Crystal record: Pb3Sn3S2Se4 (P-3m1)

The starting structure is that of PbSe (Fm-3m), with 1/3 of the Se replaced by S and 1/2 of the Pb replaced by Sn in one ordered arrangement.

How was it computed?
r2SCAN: meta-GGA DFT (our DFT code), gave the structure
HSE06: hybrid DFT (our DFT code), at the r2SCAN geometry
PBEsol: plane-wave DFT (our DFT code), relaxed for itself

Computing times, on virtual CPUs of a shared AMD EPYC server
Method | k-points | One run
r2SCAN (our DFT code) | 7×7×1 | 43 s on 1 CPU
r2SCAN (VASP) | 7×7×1 | not given
PBEsol (our DFT code) | 7×7×1 | 32 s on 1 CPU
r2SCAN+rVV10 (VASP) | 7×7×1 | not given
HSE06 (our DFT code) | 4×4×1 | 48 s on 2 CPUs
HISS (our DFT code) | 4×4×1 | 50 s on 2 CPUs
One run is the wall time to compute the 12-atom cell from scratch, at fixed geometry with those k-points, plus any analysis of its bands, orbitals and charges, which differs between methods. Semilocal runs correct the energies, forces and stresses of HSE06 (our DFT code) and HISS (our DFT code) for a coarse k-mesh, and a single run's time leaves them out.

Spin-orbit coupling is left out of the properties listed below, though the crystal holds Pb. The formation energy's elemental references include the S8 molecule. The HSE06 k-mesh is coarse, which can put its gap about 0.1 eV off.

Where are the atoms?
The crystal is trigonal (P-3m1). Its primitive cell in fractional coordinates:
a, b, c = 4.262, 4.262, 20.917 Å; α, β, γ = 90°, 90°, 120°
S 0.3333 0.6667 0.9183
S 0.6667 0.3333 0.0817
Se 0 0 0.7484
Se 0.6667 0.3333 0.5829
Se 0.3333 0.6667 0.4171
Se 0 0 0.2516
Sn 0.3333 0.6667 0.6662
Sn 0 0 0.5
Sn 0.6667 0.3333 0.3338
Pb 0 0 0
Pb 0.6667 0.3333 0.8371
Pb 0.3333 0.6667 0.1629

Sn has 6 Se at 3.00 to 3.01 Å.

What is known of its stability?
The polar vibrations of monochalcogenides of Ge, Sn or Pb are sensitive to the pseudopotential, the basis and, with a narrow gap or none, the k-mesh. Under one functional, two programs can differ on them by tens of cm⁻¹, and even on whether the cell is stable, so a difference between methods needn't come from the functional. At 0 K, PBEsol finds no imaginary vibration at the zone centre.

What does the calculation predict?
Property | Method and value
Band gap (eV) | r2SCAN gives 0.06, HSE06 gives 0.18, PBEsol gives 0.00
Formation energy (eV/atom) | r2SCAN gives −0.546, PBEsol gives −0.501
Volume per atom (Å³) | r2SCAN gives 27.42, PBEsol gives 26.40
Bulk modulus (GPa) | PBEsol gives 57
Shear modulus (GPa) | PBEsol gives 32
Debye temperature from elasticity (K) | PBEsol gives 234

The r2SCAN gap is so narrow that the bands may be crossed or inverted.